Relaxed structures: NiGa2S4

Sheets with different numbers of (0001) layers were taken from layered NiGa2S4, stacked as in the bulk. Indices refer to the conventional cell of the ordered crystal (P-3m1). Each sheet stands free in vacuum, and its atoms and in-plane lattice relaxed.

NiGa2S4 (P-3m1), spin-polarized, relaxed in rev-vdW-DF2 (VASP):
{"group": "P-3m1", "cell": {"a": 3.618, "c": 12.003}, "sites": [["Ga", "2d", "1/3", "2/3", 0.7821], ["Ni", "1b", 0, 0, 0.5], ["S", "2d", "1/3", "2/3", 0.1298], ["S", "2d", "1/3", "2/3", 0.5967]]}

A sheet of NiGa2S4 (P-3m1), 1 layer, spin-polarized, relaxed in rev-vdW-DF2 (VASP):
7
Lattice="3.6155 0 0 -1.8078 3.1311 0 0 0 21.8871" pbc="T T F"
S 0 2.087 6.494
Ga 1.808 1.044 7.555
S 1.808 1.044 9.779
Ni 0 0 10.944
S 0 2.087 12.108
Ga 0 2.087 14.332
S 1.808 1.044 15.393

A sheet of NiGa2S4 (P-3m1), 2 layers, spin-polarized, relaxed in rev-vdW-DF2 (VASP):
14
Lattice="3.6166 0 0 -1.8083 3.1321 0 0 0 33.8905" pbc="T T F"
S 0 2.088 6.486
Ga 1.808 1.044 7.546
S 1.808 1.044 9.771
Ni 0 0 10.933
S 0 2.088 12.097
Ga 0 2.088 14.323
S 1.808 1.044 15.382
S 0 2.088 18.509
Ga 1.808 1.044 19.568
S 1.808 1.044 21.793
Ni 0 0 22.958
S 0 2.088 24.12
Ga 0 2.088 26.344
S 1.808 1.044 27.404
